Relaxed structures: TaNbNi

Films of TaNbNi with (110) faces were cut to different thicknesses. Each has the bulk's composition, and bare surfaces. Indices refer to the conventional cell of the ordered crystal (Fmmm). On the tetragonal axes of the simpler crystal in which Nb and Ta aren't told apart, (110) is of the type {112}. The in-plane lattice was held at the bulk's, and all atoms relaxed.

The (110) surface of TaNbNi (Fmmm), 4.2 Å film, relaxed in r2SCAN:
12
Lattice="4.9706 0 0 0 8.8505 0 0 0 16.4294" pbc="T T F"
Nb 2.803 0 6.769
Ni 1.286 2.057 7.136
Ni 1.286 6.793 7.136
Ta 3.81 2.996 7.29
Ta 3.81 5.854 7.29
Nb 0.049 0 8.21
Nb 1.388 4.425 8.219
Ta 2.597 1.429 9.139
Ta 2.597 7.422 9.139
Ni 0.151 2.368 9.294
Ni 0.151 6.483 9.294
Nb 3.604 4.425 9.661

The (110) surface of TaNbNi (Fmmm), 4.2 Å film, relaxed in PBEsol:
12
Lattice="4.9459 0 0 0 8.789 0 0 0 16.4294" pbc="T T F"
Nb 2.789 0 6.793
Ni 1.271 2.045 7.141
Ni 1.271 6.744 7.141
Ta 3.773 2.971 7.285
Ta 3.773 5.818 7.285
Nb 0.06 0 8.213
Nb 1.37 4.394 8.216
Ta 2.603 1.424 9.144
Ta 2.603 7.365 9.144
Ni 0.158 2.349 9.288
Ni 0.158 6.44 9.288
Nb 3.586 4.394 9.636

The (110) surface of TaNbNi (Fmmm), 6.3 Å film, relaxed in r2SCAN:
18
Lattice="4.9706 0 0 0 8.8505 0 0 0 18.5326" pbc="T T F"
Nb 2.643 0 6.702
Ni 1.387 2.173 7.142
Ni 1.387 6.677 7.142
Ta 3.872 3.022 7.286
Ta 3.872 5.829 7.286
Nb 0.039 0 7.85
Nb 1.448 4.425 8.472
Ta 2.615 1.442 9.266
Ni 0.129 2.252 9.266
Ni 0.129 6.598 9.266
Ta 2.615 7.408 9.266
Nb 3.781 4.425 10.061
Nb 0.22 0 10.682
Ta 1.357 3.022 11.247
Ta 1.357 5.829 11.247
Ni 3.842 2.173 11.39
Ni 3.842 6.677 11.39
Nb 2.586 0 11.831

The (110) surface of TaNbNi (Fmmm), 6.3 Å film, relaxed in PBEsol:
18
Lattice="4.9459 0 0 0 8.789 0 0 0 18.5326" pbc="T T F"
Nb 2.632 0 6.731
Ni 1.362 2.168 7.146
Ni 1.362 6.621 7.146
Ta 3.832 3.005 7.294
Ta 3.832 5.784 7.294
Nb 0.036 0 7.863
Nb 1.431 4.394 8.485
Ta 2.602 1.436 9.266
Ni 0.129 2.237 9.266
Ni 0.129 6.552 9.266
Ta 2.602 7.353 9.266
Nb 3.772 4.394 10.047
Nb 0.221 0 10.67
Ta 1.372 3.005 11.238
Ta 1.372 5.784 11.238
Ni 3.842 2.168 11.386
Ni 3.842 6.621 11.386
Nb 2.571 0 11.801

The (110) surface of TaNbNi (Fmmm), 8.4 Å film, relaxed in r2SCAN:
24
Lattice="4.9706 0 0 0 8.8505 0 0 0 20.6357" pbc="T T F"
Nb 2.705 0 6.669
Ni 1.355 2.113 7.129
Ni 1.355 6.737 7.129
Ta 3.848 3.009 7.268
Ta 3.848 5.842 7.268
Nb 0.021 0 7.944
Nb 1.394 4.425 8.388
Ta 2.636 1.421 9.233
Ta 2.636 7.43 9.233
Ni 0.158 2.23 9.279
Ni 0.158 6.62 9.279
Nb 3.772 4.425 9.849
Nb 0.279 0 10.786
Ni 3.893 2.195 11.356
Ta 1.416 3.004 11.403
Ta 1.416 5.846 11.403
Ni 3.893 6.656 11.356
Nb 2.657 0 12.248
Nb 4.031 4.425 12.692
Ta 0.204 1.416 13.368
Ta 0.204 7.434 13.368
Ni 2.696 2.312 13.507
Ni 2.696 6.539 13.507
Nb 1.346 4.425 13.967

The (110) surface of TaNbNi (Fmmm), 8.4 Å film, relaxed in PBEsol:
24
Lattice="4.9459 0 0 0 8.789 0 0 0 20.6357" pbc="T T F"
Nb 2.676 0 6.714
Ni 1.332 2.116 7.137
Ni 1.332 6.673 7.137
Ta 3.807 2.993 7.285
Ta 3.807 5.796 7.285
Nb 0.019 0 7.958
Nb 1.386 4.394 8.415
Ta 2.618 1.41 9.239
Ta 2.618 7.379 9.239
Ni 0.157 2.215 9.284
Ni 0.157 6.574 9.284
Nb 3.755 4.394 9.853
Nb 0.276 0 10.782
Ni 3.875 2.18 11.352
Ta 1.413 2.985 11.397
Ta 1.413 5.804 11.397
Ni 3.875 6.609 11.352
Nb 2.645 0 12.22
Nb 4.012 4.394 12.678
Ta 0.225 1.401 13.351
Ta 0.225 7.388 13.351
Ni 2.699 2.278 13.499
Ni 2.699 6.51 13.499
Nb 1.356 4.394 13.921
